Relaxed structures: Nb5Se4

In Nb5Se4, a fraction x of the Nb atoms was replaced by Ta. Every composition used one cell of 9 atoms with 5 of these sites, and the atoms and the lattice relaxed.

TaNb4Se4 (I4/m), relaxed in PBEsol (GPAW):
{"group": "I4/m", "cell": {"a": 9.876, "c": 3.379}, "sites": [["Nb", "8h", 0.1251, 0.803, 0.5], ["Se", "8h", 0.0588, 0.2821, 0], ["Ta", "2a", 0, 0, 0]]}

Ta3Nb2Se4 (Cm), relaxed in PBEsol (GPAW):
{"group": "Cm", "cell": {"a": 13.882, "b": 3.379, "c": 9.8, "beta": 134.66}, "sites": [["Nb", "2a", 0, 0, 0.9996], ["Nb", "2a", 0.3725, 0, 0.676], ["Se", "2a", 0.0568, 0, 0.772], ["Se", "2a", 0.2157, 0.5, 0.6596], ["Se", "2a", 0.284, 0, 0.3402], ["Se", "2a", 0.4439, 0.5, 0.2302], ["Ta", "2a", 0.1268, 0.5, 0.3225], ["Ta", "2a", 0.1953, 0.5, 0.0669], ["Ta", "2a", 0.3049, 0, 0.9331]]}

Ta4NbSe4 (I4/m), relaxed in PBEsol (GPAW):
{"group": "I4/m", "cell": {"a": 9.838, "c": 3.371}, "sites": [["Nb", "2a", 0, 0, 0], ["Se", "8h", 0.0555, 0.2858, 0], ["Ta", "8h", 0.1284, 0.8044, 0.5]]}
